Relaxed structures from a DFT study of Si on N's site in Ta3N5 (Cmcm)

They can include metastable forms and reference structures, such as a clean host or a free molecule. Learned potentials proposed many of the starting structures, and made any amorphous part.

A periodic cell (49 N, 1 Si and 30 Ta atoms, net moment 1 μB), relaxed in DD-RSH-CAM:
80
Lattice="0 -10.2616 0 0 0 10.2984 -9.6807 -5.1308 0" pbc="T T T"
Ta -7.696 -11.799 0.597
Ta -3.83 -11.672 0.644
Ta -2.049 -6.638 0.561
Ta -5.884 -6.533 0.636
Ta -0.011 -1.3 0.601
N -3.925 -7.105 0.749
N -1.903 -2.051 0.746
N -5.779 -12.243 0.758
N -7.794 -7.155 0.768
N -8.07 -9.845 1.175
N -3.84 -9.81 1.208
N -0.031 -9.725 1.213
N -5.834 -4.677 1.21
N -1.564 -4.72 1.173
Si -9.66 -10.338 1.965
Ta -0.004 -8.093 2.427
N -1.986 -7.541 2.534
N -7.686 -12.718 2.576
Ta -3.913 -8.275 2.581
Ta -7.894 -8.24 2.608
N -5.855 -7.626 2.564
Ta -5.793 -3.14 2.577
Ta -1.832 -3.11 2.61
N -3.81 -2.469 2.563
N -0.014 -2.179 2.592
N -9.671 -14.834 3.916
N -7.67 -9.812 3.938
N -3.874 -9.81 3.922
N -5.794 -4.682 3.927
N -2.025 -4.672 3.931
N -5.771 -12.284 4.387
N -3.899 -7.153 4.38
N -7.77 -7.132 4.38
N 0 -7.071 4.437
N -1.911 -2.001 4.391
Ta -7.725 -11.677 4.541
Ta -3.856 -11.661 4.519
Ta -5.817 -6.536 4.513
Ta -1.938 -6.536 4.529
Ta 0.001 -1.277 4.513
Ta -9.676 -13.997 5.724
Ta -1.931 -3.785 5.749
Ta -7.742 -8.926 5.75
Ta -3.881 -8.914 5.756
Ta -5.789 -3.79 5.754
N -7.72 -13.426 5.913
N -9.675 -8.298 5.928
N -5.809 -8.31 5.913
N -1.948 -8.287 5.909
N -3.859 -3.18 5.924
N -7.725 -10.766 6.371
N -3.858 -10.772 6.359
N -9.676 -5.584 6.371
N -5.81 -5.646 6.358
N -1.937 -5.632 6.362
N -5.792 -12.991 7.741
N -9.68 -12.937 7.736
Ta -7.726 -12.283 7.712
Ta -3.859 -12.293 7.714
N -7.733 -7.852 7.721
N -3.877 -7.864 7.731
Ta -9.657 -7.156 7.684
Ta -5.794 -7.166 7.711
Ta -1.927 -7.146 7.703
N -1.93 -2.721 7.73
N -7.737 -10.789 9.069
N -3.857 -10.776 9.078
N -5.83 -5.646 9.082
N -1.986 -5.641 9.064
N -0.004 -0.48 9.067
N -9.67 -8.299 9.467
N -3.849 -3.205 9.548
N -7.746 -13.421 9.552
Ta -7.778 -8.938 9.619
Ta -0.005 -8.9 9.634
N -5.835 -8.333 9.551
N -1.939 -8.272 9.562
Ta -1.902 -3.776 9.615
Ta -3.912 -8.94 9.665
Ta -5.779 -3.8 9.662

A periodic cell (49 N, 1 Si and 30 Ta atoms, charge -1), relaxed in DD-RSH-CAM:
80
Lattice="0 -10.2616 0 0 0 10.2984 -9.6807 -5.1308 0" pbc="T T T"
Ta -7.689 -11.823 0.606
Ta -3.826 -11.672 0.645
Ta -2.051 -6.649 0.578
Ta -5.894 -6.539 0.643
Ta -0.015 -1.287 0.593
N -3.941 -7.134 0.743
N -1.9 -2.054 0.744
N -5.756 -12.273 0.753
N -7.802 -7.152 0.777
N -8.071 -9.858 1.174
N -3.833 -9.819 1.218
N -0.039 -9.713 1.214
N -5.837 -4.686 1.213
N -1.567 -4.726 1.177
Si -9.661 -10.343 1.946
Ta -9.673 -13.148 2.329
N -7.661 -12.714 2.602
Ta -3.91 -8.265 2.581
Ta -7.91 -8.239 2.611
N -5.865 -7.61 2.572
N -2.018 -7.525 2.564
Ta -5.795 -3.13 2.573
Ta -1.834 -3.107 2.618
N -3.798 -2.457 2.574
N -0.02 -2.18 2.593
N -9.674 -14.841 3.921
N -7.672 -9.812 3.936
N -3.876 -9.807 3.924
N -5.788 -4.681 3.929
N -2.026 -4.67 3.933
N -5.756 -12.282 4.4
N -9.679 -12.178 4.43
N -3.914 -7.152 4.398
N -7.777 -7.135 4.382
N -1.907 -2.001 4.399
Ta -7.723 -11.685 4.529
Ta -3.852 -11.656 4.521
Ta -5.822 -6.535 4.508
Ta -1.935 -6.548 4.513
Ta -0.001 -1.272 4.514
Ta -9.675 -13.992 5.694
Ta -7.746 -8.933 5.749
Ta -3.887 -8.908 5.759
Ta -5.783 -3.79 5.752
Ta -1.928 -3.795 5.753
N -7.718 -13.427 5.905
N -9.676 -8.309 5.942
N -5.817 -8.313 5.913
N -1.948 -8.284 5.902
N -3.853 -3.183 5.929
N -7.708 -10.768 6.369
N -3.85 -10.769 6.364
N -9.675 -5.578 6.373
N -5.822 -5.646 6.362
N -1.948 -5.634 6.365
N -5.783 -12.993 7.736
N -9.679 -12.92 7.74
Ta -7.726 -12.287 7.709
Ta -3.852 -12.293 7.715
N -3.885 -7.867 7.724
N -7.735 -7.85 7.721
Ta -5.799 -7.167 7.711
Ta -9.652 -7.146 7.686
Ta -1.923 -7.15 7.703
N -1.926 -2.716 7.734
N -7.757 -10.792 9.057
N -3.857 -10.778 9.082
N -5.827 -5.653 9.084
N -1.972 -5.647 9.068
N -0.001 -0.469 9.072
N -7.73 -13.422 9.535
N -9.668 -8.297 9.47
N -5.844 -8.345 9.549
N -1.952 -8.28 9.547
N -3.84 -3.22 9.54
Ta -7.782 -8.956 9.618
Ta -1.896 -3.786 9.614
Ta -3.919 -8.936 9.677
Ta -0.006 -8.876 9.656
Ta -5.769 -3.803 9.661

A periodic cell (50 N and 30 Ta atoms), relaxed in DD-RSH-CAM:
80
Lattice="0 -10.2616 0 0 0 10.2984 -9.6807 -5.1308 0" pbc="T T T"
Ta -5.877 -6.591 0.547
Ta -7.758 -11.705 0.633
Ta -3.852 -11.66 0.591
Ta -0.011 -1.356 0.573
N -5.786 -12.336 0.745
N -9.588 -12.359 0.772
N -7.769 -7.103 0.799
N -1.934 -1.91 0.804
N -3.918 -6.929 1.027
N -7.753 -9.807 1.213
N -3.867 -9.771 1.164
N -0.045 -9.807 1.241
N -5.357 -4.682 1.269
N -2.336 -4.498 1.251
Ta -3.692 -5.41 2.208
Ta -0.058 -8.227 2.497
Ta -5.799 -13.297 2.624
N -7.683 -12.661 2.608
Ta -3.817 -8.395 2.59
Ta -7.731 -8.293 2.585
N -5.853 -7.659 2.606
N -9.671 -7.576 2.614
Ta -1.897 -2.971 2.595
N -3.888 -2.273 2.612
N -1.943 -7.802 2.76
N -2.17 -4.657 3.813
N -5.608 -4.652 3.865
N -9.594 -14.902 3.966
N -7.734 -9.791 3.96
N -3.932 -9.765 4.032
N -3.879 -6.873 4.127
N -5.79 -12.266 4.429
N -9.647 -12.206 4.36
N -7.748 -7.105 4.396
N -1.926 -1.959 4.412
Ta -7.747 -11.642 4.539
Ta -1.887 -6.557 4.543
Ta -9.642 -6.478 4.538
Ta -5.828 -6.526 4.523
Ta -3.861 -11.647 4.55
Ta -7.733 -8.896 5.782
Ta -0.003 -8.903 5.768
Ta -1.909 -3.759 5.763
Ta -5.793 -3.737 5.795
N -7.725 -13.422 5.909
Ta -3.857 -8.931 5.867
N -9.658 -8.295 5.903
N -1.956 -8.256 5.862
N -5.771 -8.231 5.878
N -3.849 -3.117 5.912
N -5.847 -5.598 6.344
N -1.828 -5.594 6.288
N -7.686 -10.741 6.385
N -3.842 -10.728 6.434
N -0.03 -0.473 6.393
N -5.766 -13.033 7.724
N -9.651 -12.904 7.721
Ta -7.747 -12.274 7.728
N -7.718 -7.84 7.727
N -3.9 -7.783 7.719
Ta -5.81 -7.1 7.72
N -1.901 -2.713 7.684
Ta -3.792 -2.036 7.727
Ta -9.647 -7.132 7.756
Ta -1.918 -7.1 7.812
N -1.987 -5.55 8.914
N -7.682 -10.757 9.075
N -3.884 -10.731 9.059
N -9.627 -5.626 9.093
N -5.923 -5.592 9.104
N -1.937 -8.431 9.375
N -7.701 -13.432 9.516
N -9.679 -8.343 9.547
N -3.832 -3.097 9.51
Ta -3.804 -8.92 9.645
N -5.774 -8.222 9.589
Ta -5.778 -3.712 9.614
Ta -7.759 -8.943 9.705
Ta -0.035 -8.81 9.745
Ta -1.937 -3.89 9.659

A periodic cell (49 N, 1 Si and 30 Ta atoms, charge +7), relaxed in HSE06:
80
Lattice="0 -10.2616 0 0 0 10.2984 -9.6807 -5.1308 0" pbc="T T T"
Si -1.792 -6.819 0.294
Ta -5.942 -6.627 0.506
Ta -7.798 -11.675 0.572
Ta -3.886 -11.716 0.588
Ta -0.019 -1.415 0.577
N -5.841 -12.34 0.749
N -7.751 -7.09 0.721
N -1.937 -2.031 0.745
N -0.192 -7.097 0.953
N -3.87 -9.817 1.101
N -9.641 -14.971 1.17
N -7.751 -9.825 1.17
N -3.228 -7.044 1.304
N -5.275 -4.77 1.254
N -2.284 -4.558 1.3
Ta -3.645 -5.387 2.4
Ta -9.455 -13.478 2.529
N -7.692 -12.891 2.521
Ta -4.084 -8.493 2.534
N -5.825 -7.725 2.464
Ta -7.782 -8.364 2.578
N -9.642 -7.599 2.56
Ta -5.732 -3.128 2.575
Ta -1.881 -3.015 2.587
N -3.863 -2.354 2.581
N -7.729 -9.821 3.935
N -0.027 -9.81 3.947
N -5.421 -4.718 3.852
N -2.198 -4.668 3.868
N -3.81 -9.792 3.988
N -3.7 -6.973 3.982
N -0.089 -7.083 4.176
N -5.836 -12.306 4.348
N -7.676 -7.105 4.338
N -1.913 -2.016 4.415
Ta -3.869 -11.68 4.531
Ta -9.618 -6.525 4.531
Ta -7.777 -11.671 4.559
Ta -5.783 -6.558 4.569
Ta -1.873 -6.464 4.739
Ta -3.832 -9.001 5.834
Ta -0.019 -8.967 5.763
Ta -7.691 -8.925 5.769
N -5.718 -8.262 5.843
Ta -5.803 -3.754 5.761
Ta -1.914 -3.662 5.812
N -7.77 -13.443 5.865
N -9.622 -8.303 5.883
N -1.947 -8.228 5.896
N -3.876 -3.126 5.887
N -7.741 -10.794 6.346
N -5.827 -5.635 6.319
N -3.889 -10.785 6.399
N -9.661 -5.652 6.37
N -1.832 -5.555 6.44
N -5.815 -13.103 7.714
Ta -7.787 -12.34 7.712
N -7.665 -7.9 7.721
N -0.01 -7.875 7.719
N -3.845 -7.845 7.73
Ta -9.619 -7.212 7.707
Ta -5.765 -7.124 7.701
Ta -1.899 -7.127 7.746
N -1.916 -2.79 7.708
Ta -3.865 -2.098 7.708
N -3.886 -10.812 9.016
N -0.025 -0.548 9.038
N -7.767 -10.807 9.062
N -5.944 -5.632 9.08
N -1.887 -5.718 9.261
N -9.662 -8.347 9.526
N -3.859 -3.149 9.512
Ta -9.666 -14.135 9.643
N -7.764 -13.446 9.557
Ta -7.751 -8.957 9.634
Ta -3.825 -9.033 9.552
N -1.923 -8.294 9.575
N -5.71 -8.247 9.633
Ta -5.795 -3.764 9.622
Ta -1.939 -3.81 9.7

A periodic cell (49 N, 1 Si and 30 Ta atoms, charge +7), relaxed in DD-RSH-CAM:
80
Lattice="0 -10.2616 0 0 0 10.2984 -9.6807 -5.1308 0" pbc="T T T"
Si -1.797 -6.826 0.289
Ta -5.942 -6.631 0.505
Ta -7.797 -11.673 0.569
Ta -3.884 -11.713 0.59
Ta -0.018 -1.42 0.581
N -7.75 -7.095 0.724
N -1.937 -2.03 0.744
N -5.84 -12.34 0.752
N -0.202 -7.098 0.956
N -3.869 -9.816 1.101
N -9.64 -14.977 1.168
N -7.757 -9.826 1.172
N -3.249 -7.04 1.281
N -5.279 -4.771 1.252
N -2.288 -4.554 1.304
Ta -3.647 -5.39 2.397
Ta -9.452 -13.481 2.527
N -7.692 -12.893 2.525
Ta -4.087 -8.49 2.537
N -5.828 -7.725 2.472
Ta -7.782 -8.367 2.576
N -9.641 -7.599 2.564
Ta -5.733 -3.129 2.572
Ta -1.882 -3.014 2.584
N -3.863 -2.355 2.578
N -7.729 -9.82 3.938
N -0.029 -9.81 3.949
N -5.421 -4.719 3.852
N -2.201 -4.668 3.866
N -3.812 -9.792 3.992
N -3.69 -6.971 3.974
N -0.088 -7.082 4.171
N -5.836 -12.309 4.348
N -7.677 -7.102 4.338
N -1.912 -2.018 4.418
Ta -3.87 -11.684 4.527
Ta -9.617 -6.524 4.535
Ta -7.775 -11.668 4.555
Ta -5.788 -6.562 4.564
Ta -1.87 -6.462 4.736
Ta -3.829 -8.998 5.839
Ta -0.018 -8.968 5.767
Ta -7.691 -8.925 5.773
N -5.716 -8.259 5.839
Ta -5.8 -3.755 5.763
Ta -1.916 -3.665 5.81
N -7.768 -13.442 5.865
N -9.622 -8.305 5.887
N -1.945 -8.225 5.898
N -3.876 -3.127 5.889
N -7.737 -10.791 6.346
N -5.832 -5.636 6.317
N -3.883 -10.783 6.396
N -9.663 -5.651 6.374
N -1.833 -5.557 6.442
N -5.815 -13.1 7.714
Ta -7.783 -12.335 7.705
N -7.663 -7.9 7.722
N -0.009 -7.872 7.72
N -3.845 -7.842 7.732
Ta -9.619 -7.21 7.709
Ta -5.764 -7.12 7.698
Ta -1.899 -7.124 7.745
N -1.913 -2.792 7.709
Ta -3.862 -2.098 7.709
N -3.888 -10.814 9.016
N -0.019 -0.549 9.042
N -7.759 -10.806 9.062
N -5.947 -5.63 9.084
N -1.887 -5.717 9.265
N -9.66 -8.349 9.524
N -3.86 -3.148 9.511
Ta -9.663 -14.136 9.641
N -7.765 -13.442 9.558
Ta -7.747 -8.957 9.638
Ta -3.824 -9.036 9.551
N -1.919 -8.296 9.575
N -5.707 -8.249 9.634
Ta -5.796 -3.762 9.623
Ta -1.939 -3.81 9.701

A periodic cell (49 N, 1 Si and 30 Ta atoms, charge +7), relaxed in r2SCAN:
80
Lattice="0 -10.2616 0 0 0 10.2984 -9.6807 -5.1308 0" pbc="T T T"
Si -1.796 -6.814 0.294
Ta -5.927 -6.625 0.511
Ta -7.802 -11.676 0.578
Ta -3.889 -11.716 0.589
Ta -0.019 -1.414 0.581
N -5.847 -12.329 0.746
N -7.747 -7.078 0.72
N -1.938 -2.022 0.739
N -0.197 -7.074 0.952
N -3.862 -9.822 1.102
N -9.65 -14.97 1.177
N -7.747 -9.825 1.176
N -5.274 -4.763 1.249
N -3.229 -7.037 1.296
N -2.271 -4.557 1.293
Ta -3.646 -5.381 2.406
Ta -9.484 -13.466 2.527
N -7.701 -12.894 2.522
Ta -4.062 -8.493 2.534
N -5.817 -7.728 2.467
Ta -7.773 -8.362 2.579
N -9.637 -7.597 2.559
Ta -5.737 -3.128 2.572
Ta -1.879 -3.01 2.587
N -3.864 -2.35 2.578
N -7.724 -9.823 3.93
N -0.039 -9.809 3.939
N -5.426 -4.717 3.852
N -2.189 -4.66 3.87
N -3.797 -9.797 3.987
N -3.699 -6.973 3.987
N -0.089 -7.07 4.176
N -5.838 -12.299 4.348
N -7.674 -7.095 4.339
N -1.911 -2.007 4.42
Ta -3.87 -11.683 4.527
Ta -9.618 -6.523 4.526
Ta -7.78 -11.672 4.556
Ta -5.777 -6.558 4.569
Ta -1.876 -6.46 4.741
Ta -3.83 -9.003 5.837
Ta -0.025 -8.967 5.763
Ta -7.686 -8.928 5.772
N -5.718 -8.271 5.839
Ta -5.809 -3.757 5.762
Ta -1.912 -3.663 5.817
N -7.775 -13.452 5.861
N -9.617 -8.312 5.878
N -1.947 -8.234 5.892
N -3.878 -3.139 5.882
N -5.827 -5.636 6.328
N -7.74 -10.796 6.353
N -3.893 -10.792 6.405
N -9.663 -5.654 6.376
N -1.828 -5.549 6.455
N -5.819 -13.106 7.713
Ta -7.788 -12.346 7.711
N -7.663 -7.903 7.721
N -0.012 -7.878 7.719
N -3.844 -7.845 7.729
Ta -9.616 -7.217 7.706
Ta -5.763 -7.129 7.701
Ta -1.903 -7.129 7.742
N -1.913 -2.787 7.713
Ta -3.868 -2.107 7.707
N -3.889 -10.817 9.009
N -0.027 -0.55 9.032
N -7.769 -10.809 9.056
N -5.944 -5.633 9.072
N -1.888 -5.72 9.258
Ta -3.824 -9.03 9.549
N -9.657 -8.355 9.53
N -3.86 -3.161 9.514
Ta -9.672 -14.134 9.643
N -7.77 -13.454 9.563
Ta -7.743 -8.958 9.632
N -5.709 -8.255 9.638
N -1.924 -8.295 9.579
Ta -5.801 -3.767 9.62
Ta -1.937 -3.81 9.694
